Relaxed structures: Cd2Sn3O8

One point defect at a time was put into Cd2Sn3O8: Cd vacancy; Sn-on-Cd antisite; Cd-on-Sn antisite (site 2 of 2). The perfect cell has 26 atoms. Its lattice was held, and the atoms relaxed.

Cd2Sn3O8 (C2/m), relaxed in PBE (VASP):
{"group": "C2/m", "cell": {"a": 10.987, "b": 6.393, "c": 5.486, "beta": 105.27}, "sites": [["Cd", "4i", 0.2108, 0.5, 0.1198], ["O", "4i", 0.0992, 0, 0.3844], ["O", "4i", 0.1054, 0.5, 0.4131], ["O", "8j", 0.1128, 0.222, 0.8763], ["Sn", "2a", 0, 0, 0], ["Sn", "4h", 0, 0.2574, 0.5]]}

A neutral Cd vacancy in Cd2Sn3O8 (C2/m), 26-atom cell, spin-polarized, relaxed in PBE (VASP):
25
Lattice="0 -6.3925 0 3.7997 3.1963 5.4733 -7.1751 3.1963 4.9657" pbc="T T T"
O 0.482 0 2.046
O 0.415 -3.196 2.123
Sn -0.827 -4.767 2.622
Sn -0.827 -1.626 2.622
O -2.155 -3.196 2.971
O -2.116 0 3.177
O -5.702 -1.769 4.378
O -5.702 1.769 4.378
Cd -3.761 -3.196 4.497
O -0.383 -1.522 4.64
O -0.383 1.522 4.64
Sn -7.124 -3.196 4.953
Sn -1.652 0 5.229
Cd -5.035 0 5.709
O -3.145 -1.413 5.815
O -3.145 1.413 5.815
Cd 0.421 3.196 5.891
O 2.321 -1.901 6.098
O 2.321 1.901 6.098
O -1.239 0 7.283
O -1.199 3.196 7.427
Sn -2.517 1.651 7.824
Sn -2.517 4.742 7.824
O -3.804 3.196 8.268
O -3.781 0 8.384

A neutral Sn-on-Cd antisite in Cd2Sn3O8 (C2/m), 26-atom cell, relaxed in PBE (VASP):
26
Lattice="0 -6.3925 0 3.7997 3.1963 5.4733 -7.1751 3.1963 4.9657" pbc="T T T"
O 0.421 0 2.079
O 0.427 -3.196 2.218
Sn -0.888 -4.743 2.609
Sn -0.888 -1.65 2.609
O -2.217 -3.196 2.923
O -2.165 0 3.137
O -5.691 -1.773 4.391
O -5.691 1.773 4.391
Cd -3.758 -3.196 4.514
O -0.361 -1.47 4.632
O -0.361 1.47 4.632
Sn 1.727 0 4.7
Sn -7.12 3.196 4.976
Sn -1.745 0 5.202
O -3.155 -1.421 5.839
Cd -5.066 0 5.751
O -3.155 1.421 5.839
Cd 0.422 3.196 5.932
O 2.372 -1.777 6.036
O 2.372 1.777 6.036
O -1.218 0 7.25
O -1.179 3.196 7.439
Sn -2.464 1.636 7.834
Sn -2.464 4.757 7.834
O -3.756 3.196 8.252
O -3.767 0 8.397

A neutral Cd-on-Sn antisite (site 2 of 2) in Cd2Sn3O8 (C2/m), 26-atom cell, spin-polarized, relaxed in PBE (VASP):
26
Lattice="0 -6.3925 0 3.7997 3.1963 5.4733 -7.1751 3.1963 4.9657" pbc="T T T"
O 0.433 0.005 2.063
O 0.457 -3.194 2.209
Sn -0.844 -4.743 2.61
Sn -0.844 -1.643 2.61
O -2.144 -3.194 3.01
O -2.121 0.005 3.156
O -5.727 -1.775 4.399
Cd -3.823 -3.208 4.459
O -5.712 1.793 4.492
O -0.237 -1.42 4.631
O -0.228 1.419 4.618
Cd 1.688 -0.005 4.757
Sn -1.677 0.007 5.216
Sn 3.789 -3.189 5.477
O -3.15 -1.403 5.693
Cd -5.04 -0.012 5.726
O -3.136 1.421 5.786
Cd 0.424 3.192 5.936
O 2.341 -1.777 6.075
O 2.349 1.777 6.061
O -1.2 0.086 7.247
O -1.151 3.097 7.47
Sn -2.531 1.632 7.829
Cd -2.531 4.749 7.829
O -3.912 3.097 8.189
O -3.863 0.086 8.412
